Relaxed structures: SnSi4C3Ge2

Hydrostatic pressure was applied to SnSi4C3Ge2. The atoms and the lattice relaxed at each pressure.

SnSi4C3Ge2 (R3m), relaxed in PBEsol (VASP):
{"group": "R3m", "cell": {"a": 3.46, "c": 44.04}, "sites": [["C", "3a", 0, 0, 0.2021], ["C", "3a", 0, 0, 0.4018], ["C", "3a", 0, 0, 0.5903], ["Ge", "3a", 0, 0, 0.0006], ["Ge", "3a", 0, 0, 0.8009], ["Si", "3a", 0, 0, 0.159], ["Si", "3a", 0, 0, 0.3586], ["Si", "3a", 0, 0, 0.548], ["Si", "3a", 0, 0, 0.7472], ["Sn", "3a", 0, 0, 0.9414]]}

SnSi4C3Ge2 (R3m), at 1.5 GPa, relaxed in PBEsol (VASP):
{"group": "R3m", "cell": {"a": 3.442, "c": 43.928}, "sites": [["C", "3a", 0, 0, 0.4097], ["C", "3a", 0, 0, 0.5981], ["C", "3a", 0, 0, 0.7978], ["Ge", "3a", 0, 0, 0.1993], ["Ge", "3a", 0, 0, 0.9995], ["Si", "3a", 0, 0, 0.2529], ["Si", "3a", 0, 0, 0.452], ["Si", "3a", 0, 0, 0.6413], ["Si", "3a", 0, 0, 0.8409], ["Sn", "3a", 0, 0, 0.0585]]}

SnSi4C3Ge2 (R3m), at 3 GPa, relaxed in PBEsol (VASP):
{"group": "R3m", "cell": {"a": 3.424, "c": 43.83}, "sites": [["C", "3a", 0, 0, 0.2023], ["C", "3a", 0, 0, 0.4019], ["C", "3a", 0, 0, 0.5903], ["Ge", "3a", 0, 0, 0.0004], ["Ge", "3a", 0, 0, 0.8006], ["Si", "3a", 0, 0, 0.1592], ["Si", "3a", 0, 0, 0.3587], ["Si", "3a", 0, 0, 0.548], ["Si", "3a", 0, 0, 0.747], ["Sn", "3a", 0, 0, 0.9416]]}

SnSi4C3Ge2 (R3m), at 4.5 GPa, relaxed in PBEsol (VASP):
{"group": "R3m", "cell": {"a": 3.407, "c": 43.744}, "sites": [["C", "3a", 0, 0, 0.2023], ["C", "3a", 0, 0, 0.402], ["C", "3a", 0, 0, 0.5902], ["Ge", "3a", 0, 0, 0.0003], ["Ge", "3a", 0, 0, 0.8004], ["Si", "3a", 0, 0, 0.1593], ["Si", "3a", 0, 0, 0.3588], ["Si", "3a", 0, 0, 0.548], ["Si", "3a", 0, 0, 0.747], ["Sn", "3a", 0, 0, 0.9416]]}
